Tetragonal NaNi2SbO4 from first principles

The starting structure is that of LiPd2BiO4 (P4/nmm), with Pd replaced by Ni, Bi replaced by Sb, and Li replaced by Na.

VASP relaxed the atoms and the lattice in PBE+U, with PBE PAW potentials (O, Na_pv, Ni_pv, Sb), a 520 eV cutoff, Gaussian smearing of 0.05 eV, U = 6.2 eV on Ni d and 3×3×5 k-points along the computed cell's own vectors. r2SCAN was run once at that geometry, with no U, from the same starting spins. The spins are collinear and spin–orbit coupling is left out, so no moment has an orbital part. An atom's moment is the part within a sphere round it, so the atoms' moments needn't add up to the cell's. In a test, such moments on V to Ni lay typically 0.2 to 0.4 μB from measured ordered moments. In a test, a search of spin orders like the one below ended with antiparallel spins for three in four known antiferromagnets, and with parallel ones for seven in eight ferromagnets.

Computing times, on virtual CPUs of a shared server
Method | k-points | Work | Runs | Total CPU time
PBE+U (VASP) | 3×3×5 | 1 cell of 16 atoms, relaxed | 5 | 4.1 h
r2SCAN (VASP) | 3×3×5 | 1 cell of 16 atoms, fixed geometry | 1 | 23 min
A total includes any relaxation, mostly from another method's geometry, and further runs for band edges, spin states, other properties or references, whose cells and meshes can differ.

The PBE+U formation energy is against the pure elements, each relaxed by the same method but with no U on Ni. It includes the fitted corrections of Wang et al. (2021) that the Materials Project uses: −0.687 eV for each O and −2.541 eV for each Ni. In a test on known compounds, such values lay typically 0.05 eV per atom from measured enthalpies, and over 0.18 in one case of ten. It doesn't show whether the crystal is stable against other compounds.

The crystal is tetragonal (P4/nmm). Its 16-atom cell in fractional coordinates:
a, b, c = 7.226, 7.226, 4.668 Å; α, β, γ = 90°, 90°, 90°
O 0.2439 0 0.8145
O 0 0.7561 0.1855
O 0.7561 0 0.8145
O 0.2561 0.5 0.1855
O 0 0.2439 0.1855
O 0.5 0.2561 0.8145
O 0.7439 0.5 0.1855
O 0.5 0.7439 0.8145
Na 0 0 0.5
Na 0.5 0.5 0.5
Ni 0.25 0.25 0
Ni 0.25 0.75 0
Ni 0.75 0.75 0
Ni 0.75 0.25 0
Sb 0 0.5 0.3825
Sb 0.5 0 0.6175

Spin moments in μB, in the same order of atoms:
PBE+U: 0.07 0.07 0.07 0.07 0.07 0.07 0.07 0.07 0.00 0.00 1.78 1.78 1.78 1.78 0.01 0.01
r2SCAN: 0.04 0.04 0.04 0.04 0.04 0.04 0.04 0.04 0.00 0.00 1.34 1.34 1.34 1.34 0.03 0.03

Net spin moment of the 16-atom cell: PBE+U gives 8.00 μB, r2SCAN gives 6.00 μB
Formation energy: PBE+U gives −1.395 eV/atom
Volume: PBE+U gives 15.23 Å³ per atom

In PBE+U the state given has parallel spins, and a gap at the computed k-points. Its spins started with sizes of 3 μB on Ni. The crystal was first relaxed from a start with parallel spins, and one other pattern of signs was then tried at that geometry. The first state is the one given. The other had antiparallel spins that cancel, and lay 34 meV per atom of Ni above it. An order that wasn't tried may lie lower. The relaxation kept the symmetry of the atoms and their starting spins. Any distortions of under 0.02 Å were then averaged out. r2SCAN reached another spin state than PBE+U did.